Relaxed structures: Pt6Ni2Al

The outermost plane of Pt on both faces of a (001) film of Pt6Ni2Al was replaced by Rh, Pd or Ir. The film has 9 atoms in its cell. They relaxed, at the in-plane lattice that an earlier step gave it.

A (001) film of Pt6Ni2Al, about 8 Å thick (on the ordered crystal's own axes), spin-polarized, relaxed in PBEsol:
9
Lattice="3.8561 0 0 -1.9281 4.1959 0 0 0 19.8474" pbc="T T F"
Pt 0 3.986 6.719
Pt 0 1.493 7.398
Ni 1.928 3.11 8.089
Pt 1.928 0.7 9.186
Al 0 2.194 9.924
Pt 1.928 3.689 10.662
Ni 1.928 1.279 11.759
Pt 0 2.896 12.449
Pt 0 0.402 13.128

A (001) film of Pt6Ni2Al, about 8 Å thick (on the ordered crystal's own axes), with Rh for the outermost Pt, relaxed in PBEsol:
9
Lattice="3.8561 0 0 -1.9281 4.1959 0 0 0 19.4048" pbc="T T F"
Rh 0 3.976 6.55
Pt 0 1.494 7.192
Ni 1.928 3.12 7.861
Pt 1.928 0.683 8.952
Al 0 2.194 9.702
Pt 1.928 3.706 10.453
Ni 1.928 1.269 11.544
Pt 0 2.895 12.213
Rh 0 0.413 12.855

A (001) film of Pt6Ni2Al, about 8 Å thick (on the ordered crystal's own axes), with Pd for the outermost Pt, spin-polarized, relaxed in PBEsol:
9
Lattice="3.8561 0 0 -1.9281 4.1959 0 0 0 19.4048" pbc="T T F"
Pd 0 4.019 6.417
Pt 0 1.521 7.268
Ni 1.928 3.132 7.896
Pt 1.928 0.629 8.928
Al 0 2.194 9.702
Pt 1.928 3.76 10.476
Ni 1.928 1.257 11.509
Pt 0 2.868 12.136
Pd 0 0.37 12.988

A (001) film of Pt6Ni2Al, about 8 Å thick (on the ordered crystal's own axes), with Ir for the outermost Pt, spin-polarized, relaxed in PBEsol:
9
Lattice="3.8561 0 0 -1.9281 4.1959 0 0 0 19.4048" pbc="T T F"
Ir 0 3.937 6.601
Pt 0 1.459 7.084
Ni 1.928 3.112 7.838
Pt 1.928 0.745 8.971
Al 0 2.194 9.702
Pt 1.928 3.644 10.434
Ni 1.928 1.276 11.567
Pt 0 2.93 12.321
Ir 0 0.452 12.804
